Relaxed structures: Mg2Ni

Films of Mg2Ni with (101) faces were cut to different thicknesses. Each has the bulk's composition, and bare surfaces. The in-plane lattice was held at the bulk's, and all atoms relaxed.

The (101) surface of Mg2Ni (I4/mcm), 4.0 Å film, relaxed in LDA (VASP):
6
Lattice="5.0322 0.0002 0 -1.3438 4.8494 0 0 0 15.5563" pbc="T T F"
Mg 1.357 0.516 6.438
Mg 2.74 3.202 6.835
Ni 3.821 0.88 7.041
Ni -1.134 4.732 8.515
Mg -0.053 2.409 8.721
Mg 2.674 0.246 9.118

The (101) surface of Mg2Ni (I4/mcm), 5.9 Å film, relaxed in LDA (VASP):
9
Lattice="5.0322 0.0002 0 -1.3438 4.8494 0 0 0 17.5341" pbc="T T F"
Mg 1.385 0.338 6.495
Mg 2.75 3.118 6.838
Ni 3.883 0.769 7.016
Mg 0.108 2.45 8.407
Ni -1.192 4.694 8.767
Mg 2.674 0.498 9.127
Ni 0.047 3.687 10.518
Mg 2.613 3.222 10.696
Mg 0.299 1.165 11.039

The (101) surface of Mg2Ni (I4/mcm), 7.9 Å film, relaxed in LDA (VASP):
12
Lattice="5.0322 0.0002 0 -1.3438 4.8494 0 0 0 19.5119" pbc="T T F"
Mg 1.37 0.465 6.476
Mg 2.768 3.195 6.839
Ni 3.863 0.859 7.043
Mg 0.095 2.529 8.501
Ni -1.209 4.752 8.7
Mg 2.614 0.426 9.132
Mg 2.761 3.141 10.38
Ni 0.207 3.664 10.812
Mg 0.247 1.038 11.011
Ni 1.511 2.708 12.469
Mg 2.607 0.372 12.673
Mg 4.004 3.103 13.036

The (101) surface of Mg2Ni (I4/mcm), 9.9 Å film, relaxed in LDA (VASP):
15
Lattice="5.0322 0.0002 0 -1.3438 4.8494 0 0 0 21.4897" pbc="T T F"
Mg 1.384 0.381 6.477
Mg 2.751 3.136 6.845
Ni 3.884 0.796 7.025
Mg 0.084 2.481 8.474
Ni -1.187 4.699 8.733
Mg 2.645 0.412 9.107
Mg 2.685 3.115 10.467
Ni 0.156 3.678 10.745
Mg 0.282 1.115 11.023
Mg 2.721 0.354 12.383
Ni 1.499 2.656 12.757
Mg 4.054 3.289 13.016
Ni 2.76 1.651 14.465
Mg 0.284 1.184 14.645
Mg 1.683 3.98 15.012
